Monoclinic ScRh3Co3P4 from first principles

The starting structure is that of ScRh6P4 (P-6), with half of the Rh replaced by Co in one ordered arrangement.

How was it computed?
We optimised the atoms and lattice with plane-wave PBEsol in VASP, keeping the symmetry. For comparison we relaxed it with the machine-learned potential PET-OMat-S.

Computing times, on virtual CPUs of a shared server
Method | k-points | One run
PBEsol (VASP) | 6×9×6 | 2.7 min on 6 CPUs
PET-OMat-S | n/a | under 1 s on 1 CPU
One run is the wall time to compute the 11-atom cell from scratch, at fixed geometry with those k-points, plus any analysis of its bands, orbitals and charges, which differs between methods.

The density of states is a broadened average over interpolated bands, and can be 20% or more from the value at the Fermi level itself. The properties listed below are for a state with no moment on Co. The formation energy's elemental references include orthorhombic P. The k-mesh alone can make changes of about 3% in the density of states, so its trend here is hardly resolved.

What does the calculation predict?
Method | Formation energy (eV/atom) | Volume per atom (Å³) | Bulk modulus (GPa) | Density of states within 0.4 eV of E_F (states/eV per atom)
PBEsol | −0.902 | 12.41 | n/a | 0.59
PET-OMat-S | −0.821 | 12.84 | 198 | n/a

It has no band gap in PBEsol, and the states at the Fermi level are mainly Co d and Rh d.

What is known of its stability?
At 0 K, PET-OMat-S finds no imaginary vibration in a supercell of 22 atoms.

Where are the atoms?
Monoclinic, Pm (No. 6), with a = 6.649 Å, b = 3.549 Å, c = 6.659 Å, β = 119.6°
P 1a (0.673, 0, 0.328), 1b (0.635, 1/2, 0.826), 1b (0.192, 1/2, 0.817), 1b (0.178, 1/2, 0.371)
Sc 1a (0.016, 0, 0.020)
Co 1a (0.058, 0, 0.519), 1b (0.394, 1/2, 0.195), 1b (0.802, 1/2, 0.200)
Rh 1a (0.453, 0, 0.519), 1a (0.460, 0, 0.932), 1b (0.807, 1/2, 0.607)